Computed properties of Cd6Ag2Ga (P-3m1)

Cd6Ag2Ga was derived from Mg6Ag2Ga (P-3m1) by replacing Mg by Cd.

The geometry is from r2SCAN (VASP, 450 eV cutoff) under symmetry constraints. Values from PBEsol (VASP), the machine-learned potential PET-MAD-S 1.6 and SOGGA (VASP) follow a separate relaxation.

Computing times, on virtual CPUs of a shared Intel Xeon server
Method | k-points | One run
r2SCAN (VASP) | 8×8×4 | 5.9 min on 2 CPUs
PBEsol (VASP) | 8×8×4 | 2.7 min on 1 CPU
SOGGA (VASP) | 8×8×4 | 2.9 min on 1 CPU
revTPSS (VASP) | 8×8×4 | 5.3 min on 2 CPUs
PET-MAD-S 1.6 | n/a | under 1 s on 1 CPU
One run is the wall time to compute the 9-atom cell from scratch, at fixed geometry with those k-points, plus any analysis of its bands, orbitals and charges, which differs between methods.

A machine-learned potential finds that this structure, once disturbed, distorts and gains at least 42 meV per atom. SOGGA is a GGA for solids, which keeps the gradient expansion to second order. The density of states is a broadened average over interpolated bands, and can be 20% or more from the value at the Fermi level itself.

The crystal is trigonal (P-3m1). Its primitive cell in POSCAR format:
Cd6Ag2Ga
1.0
4.8813 0 0
-2.4406 4.2273 0
0 0 8.7495
Cd Ga Ag
6 1 2
Direct
0 0 0.3218
0 0 0.6782
0.3333 0.6667 0.097
0.6667 0.3333 0.903
0.3333 0.6667 0.4347
0.6667 0.3333 0.5653
0 0 0
0.3333 0.6667 0.7635
0.6667 0.3333 0.2365

Property | r2SCAN | PBEsol | PET-MAD-S 1.6 | SOGGA
Formation energy (eV/atom) | 0.062 | 0.041 | 0.040 | 0.035
Volume per atom (Å³) | 20.06 | 19.40 | 19.94 | 19.05
Density of states at E_F (states/eV per atom) | 0.28 | 0.29 | n/a | 0.28

It has no band gap in r2SCAN.

At 0 K, PET-MAD-S 1.6 finds almost no stiffness against one strain. In r2SCAN it is unstable against its elements.